Relaxed structures: LaAuAl3

One point defect at a time was put into LaAuAl3: La vacancy; La interstitial. The perfect cell has 25 atoms. Its lattice was held, and the atoms relaxed.

A neutral La vacancy in LaAuAl3 (I4mm), 25-atom cell, relaxed in PBE (Quantum ESPRESSO):
{"group": "I4", "cell": {"a": 9.811, "c": 10.939}, "sites": [["Al", "2a", 0, 0, 0.9881], ["Al", "4b", 0, 0.5, 0.356], ["Al", "8c", 0.0949, 0.292, 0.5003], ["Al", "8c", 0.0995, 0.8054, 0.3503], ["Al", "8c", 0.1028, 0.7943, 0.8493], ["Au", "2a", 0, 0, 0.2184], ["Au", "8c", 0.1011, 0.3032, 0.7296], ["La", "8c", 0.0985, 0.2982, 0.0884]]}

A neutral La interstitial in LaAuAl3 (I4mm), 25-atom cell, relaxed in PBE (Quantum ESPRESSO):
{"group": "I4", "cell": {"a": 9.811, "c": 10.939}, "sites": [["Al", "2a", 0, 0, 0.8009], ["Al", "4b", 0, 0.5, 0.1386], ["Al", "8c", 0.0811, 0.297, 0.2921], ["Al", "8c", 0.1045, 0.7918, 0.1289], ["Al", "8c", 0.1199, 0.7597, 0.6503], ["Au", "2a", 0, 0, 0.0201], ["Au", "8c", 0.0939, 0.2974, 0.5173], ["La", "2a", 0, 0, 0.3027], ["La", "2a", 0, 0, 0.5537], ["La", "8c", 0.103, 0.2941, 0.8747]]}
